Relaxed structures: InAlBP3

In InAlBP3, every P atom was replaced by As or Sb. Each began in the structure of InAlBP3, and the atoms and the lattice relaxed within its symmetry.

InAlBP3 (Pmn21), relaxed in LDA (GPAW):
{"group": "Pmn2_1", "cell": {"a": 3.658, "b": 11.349, "c": 5.206}, "sites": [["Al", "2a", 0, 0.9041, 0.9909], ["B", "2a", 0, 0.5642, 0.022], ["In", "2a", 0, 0.2715, 0.0088], ["P", "2a", 0, 0.0777, 0.2304], ["P", "2a", 0, 0.4458, 0.3069], ["P", "2a", 0, 0.7188, 0.191]]}

InAlBAs3 (Pmn21), relaxed in LDA (GPAW):
{"group": "Pmn2_1", "cell": {"a": 3.818, "b": 11.774, "c": 5.424}, "sites": [["Al", "2a", 0, 0.9052, 0.9889], ["As", "2a", 0, 0.0778, 0.2308], ["As", "2a", 0, 0.4438, 0.3059], ["As", "2a", 0, 0.7215, 0.1951], ["B", "2a", 0, 0.5654, 0.022], ["In", "2a", 0, 0.2706, 0.0073]]}

InAlBSb3 (Pmn21), relaxed in LDA (GPAW):
{"group": "Pmn2_1", "cell": {"a": 4.124, "b": 12.732, "c": 5.837}, "sites": [["Al", "2a", 0, 0.9041, 0.9902], ["B", "2a", 0, 0.565, 0.0183], ["In", "2a", 0, 0.2701, 0.0081], ["Sb", "2a", 0, 0.0789, 0.228], ["Sb", "2a", 0, 0.4416, 0.3037], ["Sb", "2a", 0, 0.7213, 0.2018]]}

InAlBAs3 (Pmn21), held on the lattice of InAlBP3, relaxed in LDA (GPAW):
{"group": "Pmn2_1", "cell": {"a": 3.658, "b": 11.349, "c": 5.206}, "sites": [["Al", "2a", 0, 0.9017, 0.9904], ["As", "2a", 0, 0.0747, 0.2275], ["As", "2a", 0, 0.4444, 0.3089], ["As", "2a", 0, 0.7192, 0.1928], ["B", "2a", 0, 0.5626, 0.0164], ["In", "2a", 0, 0.2695, 0.014]]}
